Relaxed structures: Au6Ag2Zn3

In Au6Ag2Zn3, one Ag atom in 6 was replaced by Mg, Pt or Hg. All runs used one cell of 33 atoms, in which the atoms and the lattice relaxed.

Au6Ag2Zn3 (C2/m), relaxed in HSE06 (doubtful: the k-mesh, or the interpolation on it, may be too coarse):
{"group": "C2/m", "cell": {"a": 9.714, "b": 3.627, "c": 10.874, "beta": 106.55}, "sites": [["Ag", "4i", 0.1928, 0, 0.2776], ["Au", "4i", 0.0465, 0.5, 0.8142], ["Au", "4i", 0.1275, 0.5, 0.4567], ["Au", "4i", 0.2104, 0.5, 0.0848], ["Zn", "2a", 0, 0, 0], ["Zn", "4i", 0.0881, 0, 0.6372]]}

Mg substituting for Ag in Au6Ag2Zn3 (C2/m), 1 in 6, relaxed in r2SCAN (doubtful: the k-mesh, or the interpolation on it, may be too coarse):
33
Lattice="4.7506 -5.6076 0.0232 -4.7506 -5.6076 -0.0232 2.9033 0 -10.2151" pbc="T T T"
Zn 2.88 -7.504 -10.18
Zn 2.88 -3.711 -10.18
Au -0.088 -7.446 -9.335
Au 4.558 -5.608 -9.342
Au -0.088 -3.769 -9.335
Au 1.909 -9.464 -8.324
Au 1.909 -1.751 -8.324
Au 1.84 -5.608 -8.225
Ag 3.882 -7.542 -7.385
Mg -0.881 -5.608 -7.436
Ag 3.882 -3.673 -7.385
Zn 1.107 -7.552 -6.5
Zn 5.607 -5.608 -6.454
Zn 1.107 -3.663 -6.5
Au 2.796 -9.464 -5.549
Au 2.895 -5.608 -5.546
Au 2.796 -1.751 -5.549
Au 0.176 -5.608 -4.784
Au 0.093 -9.271 -4.655
Au 0.093 -1.944 -4.655
Zn 1.95 -7.467 -3.703
Zn -2.931 -5.608 -3.689
Zn 1.95 -3.749 -3.703
Ag -1.017 -7.412 -2.85
Ag -1.017 -3.803 -2.85
Ag 3.786 -5.608 -2.815
Au 0.993 -9.299 -1.896
Au 1.01 -5.608 -1.933
Au 0.993 -1.916 -1.896
Au 2.998 -7.48 -0.865
Au -1.721 -5.608 -0.854
Au 2.998 -3.736 -0.865
Zn 4.764 -5.608 -0.075

Mg substituting for Ag in Au6Ag2Zn3 (C2/m), 1 in 6, relaxed in PBEsol (doubtful: the k-mesh, or the interpolation on it, may be too coarse):
33
Lattice="4.7028 -5.574 0.021 -4.7028 -5.574 -0.021 2.8784 0 -10.1203" pbc="T T T"
Zn 2.853 -7.445 -10.089
Zn 2.853 -3.703 -10.089
Au -0.069 -7.412 -9.248
Au 4.559 -5.574 -9.241
Au -0.069 -3.736 -9.248
Au 1.904 -9.382 -8.254
Au 1.904 -1.765 -8.254
Au 1.851 -5.574 -8.172
Mg -0.864 -5.574 -7.367
Ag 3.854 -7.491 -7.315
Ag 3.854 -3.657 -7.315
Zn 1.086 -7.499 -6.439
Zn 5.559 -5.574 -6.404
Zn 1.086 -3.649 -6.439
Au 2.777 -9.395 -5.503
Au 2.854 -5.574 -5.505
Au 2.777 -1.753 -5.503
Au 0.166 -5.574 -4.706
Au 0.093 -9.224 -4.607
Au 0.093 -1.924 -4.607
Zn 1.936 -7.42 -3.662
Zn -2.878 -5.574 -3.655
Zn 1.936 -3.728 -3.662
Ag -1.008 -7.377 -2.819
Ag 3.742 -5.574 -2.795
Ag -1.008 -3.771 -2.819
Au 0.971 -9.244 -1.876
Au 0.979 -5.574 -1.889
Au 0.971 -1.904 -1.876
Au 2.953 -7.43 -0.868
Au -1.746 -5.574 -0.86
Au 2.953 -3.718 -0.868
Zn 4.716 -5.574 -0.073

Mg substituting for Ag in Au6Ag2Zn3 (C2/m), 1 in 6, relaxed in HSE06 (doubtful: the k-mesh, or the interpolation on it, may be too coarse):
33
Lattice="4.683 -5.7973 0.0492 -4.683 -5.7973 -0.0492 2.8057 0 -10.1356" pbc="T T T"
Zn 2.789 -7.752 -10.112
Zn 2.789 -3.843 -10.112
Au -0.094 -7.702 -9.255
Au 4.5 -5.797 -9.251
Au -0.094 -3.892 -9.255
Au 1.843 -9.766 -8.267
Au 1.843 -1.828 -8.267
Au 1.769 -5.797 -8.174
Mg -0.938 -5.797 -7.399
Ag 3.747 -7.764 -7.344
Ag 3.747 -3.83 -7.344
Zn 0.988 -7.803 -6.445
Zn 5.488 -5.797 -6.384
Zn 0.988 -3.791 -6.445
Au 2.761 -9.741 -5.522
Au 2.805 -5.797 -5.496
Au 2.761 -1.854 -5.522
Au 0.1 -5.797 -4.713
Au 0.061 -9.62 -4.621
Au 0.061 -1.974 -4.621
Zn 1.918 -7.725 -3.669
Zn -2.813 -5.797 -3.707
Zn 1.918 -3.87 -3.669
Ag -0.968 -7.697 -2.815
Ag 3.74 -5.797 -2.763
Ag -0.968 -3.898 -2.815
Au 0.971 -9.642 -1.87
Au 0.975 -5.797 -1.899
Au 0.971 -1.952 -1.87
Au 2.902 -7.735 -0.854
Au -1.755 -5.797 -0.881
Au 2.902 -3.86 -0.854
Zn 4.675 -5.797 -0.041

Pt substituting for Ag in Au6Ag2Zn3 (C2/m), 1 in 6, relaxed in r2SCAN (doubtful: the k-mesh, or the interpolation on it, may be too coarse):
33
Lattice="4.7756 -5.4876 -0.0183 -4.7756 -5.4876 0.0183 3.0077 0 -10.3848" pbc="T T T"
Zn -1.826 -5.488 -10.127
Au 4.749 -5.488 -9.595
Au -0.04 -7.334 -9.476
Au -0.04 -3.641 -9.476
Au 1.984 -5.488 -8.486
Au 2.034 -8.974 -8.406
Au 2.034 -2.002 -8.406
Ag 4.106 -7.119 -7.484
Pt -0.813 -5.488 -7.504
Ag 4.106 -3.857 -7.484
Zn 6.214 -5.488 -6.685
Zn 0.873 -7.248 -6.622
Zn 0.873 -3.727 -6.622
Au 2.906 -8.932 -5.679
Au 2.906 -2.043 -5.679
Au 2.7 -5.488 -5.604
Au 0.237 -9.345 -4.759
Au 0.237 -1.631 -4.759
Au -0.03 -5.488 -4.695
Zn 1.81 -7.333 -3.804
Zn 1.81 -3.642 -3.804
Zn -2.656 -5.488 -3.729
Ag -0.996 -7.469 -2.896
Ag 3.689 -5.488 -2.869
Ag -0.996 -3.507 -2.896
Au 0.978 -5.488 -2.006
Au 1.023 -9.219 -1.928
Au 1.023 -1.756 -1.928
Au -1.714 -5.488 -0.92
Au 3.052 -7.315 -0.838
Au 3.052 -3.661 -0.838
Zn 0.031 -7.311 -0.067
Zn 0.031 -3.664 -0.067

Pt substituting for Ag in Au6Ag2Zn3 (C2/m), 1 in 6, relaxed in PBEsol (doubtful: the k-mesh, or the interpolation on it, may be too coarse):
33
Lattice="4.7198 -5.4635 -0.0191 -4.7198 -5.4635 0.0191 2.9747 0 -10.2685" pbc="T T T"
Zn 7.643 -5.464 -10.138
Au -0.017 -7.282 -9.362
Au 4.753 -5.464 -9.442
Au -0.017 -3.645 -9.362
Au 1.979 -5.464 -8.379
Au 2.019 -8.969 -8.339
Au 2.019 -1.958 -8.339
Ag 4.038 -7.141 -7.411
Pt -0.799 -5.464 -7.406
Ag 4.038 -3.786 -7.411
Zn 6.057 -5.464 -6.622
Zn 0.894 -7.231 -6.541
Zn 0.894 -3.697 -6.541
Au 2.862 -8.937 -5.617
Au 2.706 -5.464 -5.559
Au 2.862 -1.99 -5.617
Au 0.205 -9.266 -4.692
Au 0.205 -1.661 -4.692
Au 0.01 -5.464 -4.641
Zn 1.831 -7.302 -3.743
Zn -2.638 -5.464 -3.72
Zn 1.831 -3.626 -3.743
Ag -0.979 -7.395 -2.851
Ag -0.979 -3.532 -2.851
Ag 3.645 -5.464 -2.835
Au 0.962 -5.464 -1.95
Au 0.99 -9.192 -1.907
Au 0.99 -1.735 -1.907
Au 2.97 -7.303 -0.857
Au -1.708 -5.464 -0.892
Au 2.97 -3.624 -0.857
Zn 0.04 -7.278 -0.045
Zn 0.04 -3.649 -0.045

Pt substituting for Ag in Au6Ag2Zn3 (C2/m), 1 in 6, relaxed in HSE06 (doubtful: the k-mesh, or the interpolation on it, may be too coarse):
33
Lattice="4.7408 -5.5949 -0.0171 -4.7408 -5.5949 0.0171 2.9832 0 -10.3679" pbc="T T T"
Zn -1.766 -5.595 -10.184
Au 4.756 -5.595 -9.535
Au 0.002 -7.475 -9.447
Au 0.002 -3.714 -9.447
Au 1.978 -5.595 -8.472
Au 2.019 -9.222 -8.421
Au 2.019 -1.968 -8.421
Ag 4.026 -7.323 -7.489
Pt -0.806 -5.595 -7.501
Ag 4.026 -3.867 -7.489
Zn 6.073 -5.595 -6.666
Zn 0.881 -7.388 -6.623
Zn 0.881 -3.802 -6.623
Au 2.867 -9.184 -5.677
Au 2.867 -2.006 -5.677
Au 2.738 -5.595 -5.614
Au 0.185 -9.445 -4.732
Au 0.016 -5.595 -4.689
Au 0.185 -1.745 -4.732
Zn 1.875 -7.466 -3.802
Zn 1.875 -3.724 -3.802
Zn -2.7 -5.595 -3.745
Ag -0.982 -7.548 -2.865
Ag -0.982 -3.642 -2.865
Ag 3.714 -5.595 -2.843
Au 0.978 -5.595 -1.975
Au 0.999 -9.364 -1.916
Au 0.999 -1.826 -1.916
Au 2.987 -7.462 -0.861
Au -1.751 -5.595 -0.908
Au 2.987 -3.728 -0.861
Zn 0.022 -7.449 -0.036
Zn 0.022 -3.741 -0.036

Hg substituting for Ag in Au6Ag2Zn3 (C2/m), 1 in 6, relaxed in r2SCAN (doubtful: the k-mesh, or the interpolation on it, may be too coarse):
33
Lattice="4.8901 -5.3486 -0.01 -4.8901 -5.3486 0.01 3.0614 0 -10.5019" pbc="T T T"
Zn 2.997 -7.092 -10.5
Zn 2.997 -3.605 -10.5
Au -0.11 -7.194 -9.681
Au -0.11 -3.504 -9.681
Au 4.781 -5.349 -9.598
Au 1.968 -8.966 -8.539
Au 2.075 -5.349 -8.534
Au 1.968 -1.731 -8.539
Hg -0.7 -5.349 -7.61
Ag 4.087 -7.248 -7.549
Ag 4.087 -3.449 -7.549
Zn 1.291 -7.172 -6.664
Zn 1.291 -3.525 -6.664
Zn 5.777 -5.349 -6.649
Au 3.034 -5.349 -5.715
Au 2.85 -9.094 -5.649
Au 2.85 -1.603 -5.649
Au 0.114 -8.757 -4.783
Au 0.3 -5.349 -4.814
Au 0.114 -1.941 -4.783
Zn 2.077 -7.128 -3.838
Zn 2.077 -3.57 -3.838
Zn -3.138 -5.349 -3.729
Ag -1.091 -7.003 -2.91
Ag 3.921 -5.349 -2.948
Ag -1.091 -3.695 -2.91
Au 1.015 -8.779 -1.99
Au 1.078 -5.349 -1.966
Au 1.015 -1.919 -1.99
Au 3.154 -7.106 -0.9
Au 3.154 -3.591 -0.9
Au -1.854 -5.349 -0.83
Zn -4.824 -5.349 -0.124

Hg substituting for Ag in Au6Ag2Zn3 (C2/m), 1 in 6, relaxed in PBEsol (doubtful: the k-mesh, or the interpolation on it, may be too coarse):
33
Lattice="4.8142 -5.3749 -0.0163 -4.8142 -5.3749 0.0163 3.0278 0 -10.3302" pbc="T T T"
Zn 2.976 -7.147 -10.325
Zn 2.976 -3.603 -10.325
Au -0.043 -7.212 -9.491
Au -0.043 -3.538 -9.491
Au 4.748 -5.375 -9.446
Au 1.978 -9.007 -8.412
Au 2.051 -5.375 -8.408
Au 1.978 -1.743 -8.412
Hg -0.706 -5.375 -7.472
Ag 4.03 -7.248 -7.445
Ag 4.03 -3.501 -7.445
Zn 1.221 -7.204 -6.564
Zn 5.72 -5.375 -6.551
Zn 1.221 -3.546 -6.564
Au 2.831 -9.086 -5.581
Au 2.963 -5.375 -5.632
Au 2.831 -1.664 -5.581
Au 0.127 -8.841 -4.698
Au 0.264 -5.375 -4.712
Au 0.127 -1.909 -4.698
Zn 2.038 -7.159 -3.76
Zn 2.038 -3.591 -3.76
Zn -3.012 -5.375 -3.673
Ag -1.057 -7.08 -2.86
Ag 3.857 -5.375 -2.901
Ag -1.057 -3.669 -2.86
Au 0.994 -8.857 -1.938
Au 1.027 -5.375 -1.918
Au 0.994 -1.893 -1.938
Au 3.073 -7.139 -0.901
Au 3.073 -3.611 -0.901
Au -1.825 -5.375 -0.847
Zn -4.763 -5.375 -0.087

Hg substituting for Ag in Au6Ag2Zn3 (C2/m), 1 in 6, relaxed in HSE06 (doubtful: the k-mesh, or the interpolation on it, may be too coarse):
33
Lattice="4.8843 -5.406 -0.0107 -4.8843 -5.406 0.0107 3.0593 0 -10.5079" pbc="T T T"
Zn 3.018 -7.194 -10.505
Zn 3.018 -3.618 -10.505
Au -0.048 -7.241 -9.652
Au -0.048 -3.571 -9.652
Au 4.813 -5.406 -9.612
Au 1.993 -9.046 -8.564
Au 2.061 -5.406 -8.56
Au 1.993 -1.766 -8.564
Ag 4.076 -7.274 -7.58
Hg -0.755 -5.406 -7.607
Ag 4.076 -3.538 -7.58
Zn 1.221 -7.242 -6.677
Zn 5.828 -5.406 -6.655
Zn 1.221 -3.57 -6.677
Au 2.879 -9.112 -5.674
Au 2.985 -5.406 -5.718
Au 2.879 -1.7 -5.674
Au 0.134 -8.919 -4.785
Au 0.244 -5.406 -4.805
Au 0.134 -1.893 -4.785
Zn 2.034 -7.203 -3.82
Zn 2.034 -3.609 -3.82
Zn -3.037 -5.406 -3.749
Ag -1.057 -7.142 -2.913
Ag 3.899 -5.406 -2.939
Ag -1.057 -3.67 -2.913
Au 1.012 -8.933 -1.957
Au 1.04 -5.406 -1.951
Au 1.012 -1.879 -1.957
Au 3.104 -7.188 -0.909
Au -1.835 -5.406 -0.874
Au 3.104 -3.624 -0.909
Zn -4.852 -5.406 -0.08
